Relaxed structures: Sn

The amount of Al in Sn was varied, by putting it in place of one Sn atom in cells of 32, 16 and 8 atoms. In each cell the atoms and the lattice relaxed.

Sn (Fd-3m), relaxed in HSEsol (our DFT code):
{"group": "Fd-3m", "origin": 2, "cell": {"a": 6.486}, "sites": [["Sn", "8a", 0.125, 0.125, 0.125]]}

Al substituting for Sn in Sn (Fd-3m), 3.12% Al, relaxed in r2SCAN (our DFT code):
{"group": "I-43m", "cell": {"a": 13.083}, "sites": [["Al", "2a", 0, 0, 0], ["Sn", "6b", 0, 0, 0.5], ["Sn", "8c", 0.119, 0.119, 0.881], ["Sn", "24g", 0.0021, 0.2485, 0.7515], ["Sn", "24g", 0.1253, 0.1253, 0.3742]]}

Al substituting for Sn in Sn (Fd-3m), 3.12% Al, relaxed in PBEsol (our DFT code):
{"group": "I-43m", "cell": {"a": 13.025}, "sites": [["Al", "2a", 0, 0, 0], ["Sn", "6b", 0, 0, 0.5], ["Sn", "8c", 0.1189, 0.1189, 0.8811], ["Sn", "24g", 0.0023, 0.2485, 0.7515], ["Sn", "24g", 0.1253, 0.1253, 0.3741]]}

Al substituting for Sn in Sn (Fd-3m), 3.12% Al, relaxed in rev-vdW-DF2 (VASP):
{"group": "I-43m", "cell": {"a": 13.158}, "sites": [["Al", "2a", 0, 0, 0], ["Sn", "6b", 0, 0, 0.5], ["Sn", "8c", 0.1188, 0.1188, 0.8812], ["Sn", "24g", 0.0023, 0.2485, 0.7515], ["Sn", "24g", 0.1253, 0.1253, 0.3741]]}

Al substituting for Sn in Sn (Fd-3m), 3.12% Al, relaxed in HSE06 (our DFT code):
{"group": "I-43m", "cell": {"a": 13.061}, "sites": [["Al", "2a", 0, 0, 0], ["Sn", "6b", 0, 0, 0.5], ["Sn", "8c", 0.1191, 0.1191, 0.8809], ["Sn", "24g", 0.0021, 0.2485, 0.7515], ["Sn", "24g", 0.1253, 0.1253, 0.3742]]}

Al substituting for Sn in Sn (Fd-3m), 3.12% Al, relaxed in HSEsol (our DFT code):
{"group": "I-43m", "cell": {"a": 12.921}, "sites": [["Al", "2a", 0, 0, 0], ["Sn", "6b", 0, 0, 0.5], ["Sn", "8c", 0.1193, 0.1193, 0.8807], ["Sn", "24g", 0.0021, 0.2486, 0.7514], ["Sn", "24g", 0.1253, 0.1253, 0.3742]]}

Al substituting for Sn in Sn (Fd-3m), 6.25% Al, relaxed in r2SCAN (our DFT code):
{"group": "F-43m", "cell": {"a": 13.028}, "sites": [["Al", "4d", 0.25, 0.25, 0.75], ["Sn", "4c", 0.25, 0.25, 0.25], ["Sn", "16e", 0.1241, 0.1241, 0.3759], ["Sn", "16e", 0.1305, 0.1305, 0.8695], ["Sn", "24f", 0, 0, 0.2463]]}

Al substituting for Sn in Sn (Fd-3m), 6.25% Al, relaxed in PBEsol (our DFT code):
{"group": "F-43m", "cell": {"a": 12.973}, "sites": [["Al", "4d", 0.25, 0.25, 0.75], ["Sn", "4c", 0.25, 0.25, 0.25], ["Sn", "16e", 0.124, 0.124, 0.376], ["Sn", "16e", 0.1306, 0.1306, 0.8694], ["Sn", "24f", 0, 0, 0.2462]]}

Al substituting for Sn in Sn (Fd-3m), 6.25% Al, relaxed in rev-vdW-DF2 (VASP):
{"group": "F-43m", "cell": {"a": 13.109}, "sites": [["Al", "4d", 0.25, 0.25, 0.75], ["Sn", "4c", 0.25, 0.25, 0.25], ["Sn", "16e", 0.124, 0.124, 0.376], ["Sn", "16e", 0.1307, 0.1307, 0.8693], ["Sn", "24f", 0, 0, 0.2461]]}

Al substituting for Sn in Sn (Fd-3m), 6.25% Al, relaxed in HSE06 (our DFT code):
{"group": "F-43m", "cell": {"a": 13.013}, "sites": [["Al", "4d", 0.25, 0.25, 0.75], ["Sn", "4c", 0.25, 0.25, 0.25], ["Sn", "16e", 0.1241, 0.1241, 0.3759], ["Sn", "16e", 0.1304, 0.1304, 0.8696], ["Sn", "24f", 0, 0, 0.2464]]}

Al substituting for Sn in Sn (Fd-3m), 6.25% Al, relaxed in HSEsol (our DFT code):
{"group": "F-43m", "cell": {"a": 12.879}, "sites": [["Al", "4d", 0.25, 0.25, 0.75], ["Sn", "4c", 0.25, 0.25, 0.25], ["Sn", "16e", 0.1241, 0.1241, 0.3759], ["Sn", "16e", 0.1303, 0.1303, 0.8697], ["Sn", "24f", 0, 0, 0.2464]]}

Al substituting for Sn in Sn (Fd-3m), 12.5% Al, relaxed in r2SCAN (our DFT code):
{"group": "P-43m", "cell": {"a": 6.476}, "sites": [["Al", "1a", 0, 0, 0], ["Sn", "3c", 0, 0.5, 0.5], ["Sn", "4e", 0.2408, 0.2408, 0.2408]]}

Al substituting for Sn in Sn (Fd-3m), 12.5% Al, relaxed in PBEsol (our DFT code):
{"group": "P-43m", "cell": {"a": 6.447}, "sites": [["Al", "1a", 0, 0, 0], ["Sn", "3c", 0, 0.5, 0.5], ["Sn", "4e", 0.2408, 0.2408, 0.2408]]}

Al substituting for Sn in Sn (Fd-3m), 12.5% Al, relaxed in rev-vdW-DF2 (VASP):
{"group": "P-43m", "cell": {"a": 6.512}, "sites": [["Al", "1a", 0, 0, 0], ["Sn", "3c", 0, 0.5, 0.5], ["Sn", "4e", 0.2405, 0.2405, 0.2405]]}

Al substituting for Sn in Sn (Fd-3m), 12.5% Al, relaxed in rSCAN (GPAW):
{"group": "P-43m", "cell": {"a": 6.474}, "sites": [["Al", "1a", 0, 0, 0], ["Sn", "3c", 0, 0.5, 0.5], ["Sn", "4e", 0.2408, 0.2408, 0.2408]]}

Al substituting for Sn in Sn (Fd-3m), 12.5% Al, relaxed in HSE06 (our DFT code):
{"group": "P-43m", "cell": {"a": 6.471}, "sites": [["Al", "1a", 0, 0, 0], ["Sn", "3c", 0, 0.5, 0.5], ["Sn", "4e", 0.2411, 0.2411, 0.2411]]}

Al substituting for Sn in Sn (Fd-3m), 12.5% Al, relaxed in HSEsol (our DFT code):
{"group": "P-43m", "cell": {"a": 6.406}, "sites": [["Al", "1a", 0, 0, 0], ["Sn", "3c", 0, 0.5, 0.5], ["Sn", "4e", 0.2414, 0.2414, 0.2414]]}
